Relaxed structures: CuPdBiSe3

Films of CuPdBiSe3 were cut with (001) or (010) faces. Each has the bulk's composition, and bare surfaces. The in-plane lattice was held at the bulk's, and all atoms relaxed.

CuPdBiSe3 (P212121), relaxed in HSE06:
{"group": "P2_12_12_1", "cell": {"a": 5.199, "b": 8.04, "c": 13.567}, "sites": [["Bi", "4a", 0.0544, 0.1209, 0.1277], ["Cu", "4a", 0.0336, 0.1143, 0.4358], ["Pd", "4a", 0.0049, 0.6321, 0.7514], ["Se", "4a", 0.2106, 0.1322, 0.9106], ["Se", "4a", 0.2194, 0.6321, 0.9138], ["Se", "4a", 0.2419, 0.3815, 0.7049]]}

CuPdBiSe3 (P212121), relaxed in PBEsol:
{"group": "P2_12_12_1", "cell": {"a": 4.98, "b": 7.949, "c": 13.305}, "sites": [["Bi", "4a", 0.1244, 0.107, 0.1361], ["Cu", "4a", 0.0353, 0.0992, 0.4443], ["Pd", "4a", 0.0034, 0.6436, 0.7503], ["Se", "4a", 0.234, 0.1518, 0.9125], ["Se", "4a", 0.2381, 0.6432, 0.9136], ["Se", "4a", 0.2446, 0.6071, 0.201]]}

The (001) surface of CuPdBiSe3 (P212121), 13.3 Å film, relaxed in HSE06:
24
Lattice="5.2102 0 0 0 8.0383 0 0 0 24.822" pbc="T T F"
Se 1.564 0.937 6.701
Se 1.58 5.143 6.732
Cu 0.636 3.04 7.11
Bi 4.982 7.054 7.388
Se 3.799 3.051 8.374
Pd 2.525 1.037 8.979
Pd 2.554 5.072 9.009
Se 1.266 7.072 9.63
Bi 0.179 3.047 10.696
Se 3.604 1.061 11.203
Se 3.649 5.073 11.242
Cu 4.922 7.116 11.551
Cu 2.317 4.942 13.271
Se 0.999 2.958 13.619
Se 1.044 6.984 13.58
Bi 2.784 0.972 14.126
Se 3.871 4.985 15.192
Pd 5.13 2.982 15.843
Pd 5.159 6.985 15.813
Se 1.194 0.968 16.448
Bi 2.377 5.003 17.434
Cu 3.241 0.979 17.712
Se 4.169 3.082 18.121
Se 4.185 6.915 18.09

The (001) surface of CuPdBiSe3 (P212121), 13.3 Å film, relaxed in PBEsol:
24
Lattice="4.9814 0 0 0 7.9487 0 0 0 24.822" pbc="T T F"
Se 1.375 0.928 6.808
Se 1.374 5.24 6.822
Cu 0.782 3.081 7.271
Bi 4.377 7.056 7.668
Se 3.676 3.095 8.373
Pd 2.404 1.1 9.06
Pd 2.431 5.104 9.067
Se 1.146 7.073 9.77
Bi 0.514 3.1 10.608
Se 3.548 1.192 11.246
Se 3.58 5.086 11.256
Cu 4.68 7.142 11.692
Cu 2.189 4.781 13.13
Se 1.058 2.782 13.576
Se 1.09 6.837 13.566
Bi 3.005 0.874 14.214
Se 3.637 4.85 15.052
Pd 4.895 2.874 15.762
Pd 4.922 6.819 15.755
Se 1.185 0.879 16.449
Bi 1.887 4.867 17.154
Cu 3.273 0.893 17.551
Se 3.866 3.046 18.014
Se 3.865 6.683 18

The (001) surface of CuPdBiSe3 (P212121), 13.3 Å film, relaxed in r2SCAN:
24
Lattice="5.1174 0 0 0 8.0553 0 0 0 24.822" pbc="T T F"
Se 1.446 0.947 6.741
Se 1.457 5.198 6.757
Cu 0.668 3.072 7.144
Bi 4.702 7.092 7.517
Se 3.759 3.081 8.37
Pd 2.475 1.065 9.016
Pd 2.51 5.111 9.029
Se 1.214 7.109 9.691
Bi 0.35 3.069 10.648
Se 3.626 1.086 11.228
Se 3.65 5.104 11.256
Cu 4.849 7.144 11.608
Cu 2.29 4.939 13.214
Se 1.067 2.942 13.594
Se 1.091 6.979 13.566
Bi 2.908 0.959 14.174
Se 3.773 4.974 15.131
Pd 5.033 2.963 15.806
Pd 5.069 6.972 15.793
Se 1.2 0.947 16.452
Bi 2.143 4.991 17.305
Cu 3.227 0.955 17.678
Se 4.005 3.08 18.081
Se 4.016 6.885 18.066

The (010) surface of CuPdBiSe3 (P212121), 7.9 Å film, relaxed in HSE06:
24
Lattice="13.5643 0 0 0 5.2102 0 0 0 19.3885" pbc="T T F"
Se 7.888 3.588 6.365
Se 3.225 1.154 6.568
Se 12.425 1.675 6.618
Pd 10.108 2.648 6.724
Cu 1.197 2.267 7.194
Bi 5.199 3.101 7.161
Cu 7.619 4.967 8.264
Se 9.526 1.319 8.578
Se 1.322 4.201 8.644
Bi 11.964 5.127 8.575
Pd 3.585 0.019 8.737
Se 5.733 1.193 8.959
Se 7.831 3.798 10.43
Se 12.242 1.596 10.745
Pd 9.979 2.624 10.651
Bi 1.601 2.522 10.814
Se 4.039 3.924 10.81
Cu 5.946 2.362 11.125
Bi 8.365 0.496 12.227
Cu 12.367 4.872 12.195
Pd 3.456 0.043 12.664
Se 10.339 3.759 12.82
Se 1.14 4.281 12.771
Se 5.676 0.983 13.023

The (010) surface of CuPdBiSe3 (P212121), 7.9 Å film, relaxed in PBEsol:
24
Lattice="13.3026 0 0 0 4.9814 0 0 0 19.3885" pbc="T T F"
Se 7.947 3.657 6.407
Se 3.159 1.104 6.482
Se 12.239 1.429 6.65
Pd 10.111 2.665 6.877
Bi 5.125 3.191 7.073
Cu 1.156 1.969 7.294
Cu 7.383 4.889 8.28
Se 9.356 1.263 8.634
Bi 11.649 4.526 8.58
Pd 3.491 0.008 8.677
Se 1.269 3.898 8.656
Se 5.585 1.289 8.977
Se 7.718 3.78 10.411
Se 12.033 1.407 10.733
Pd 9.812 2.499 10.712
Bi 1.653 2.036 10.809
Se 3.946 3.754 10.755
Cu 5.919 2.398 11.108
Cu 12.146 4.46 12.095
Bi 8.178 0.7 12.315
Pd 3.192 0.174 12.512
Se 1.064 3.919 12.739
Se 10.143 3.594 12.906
Se 5.356 1.166 12.982
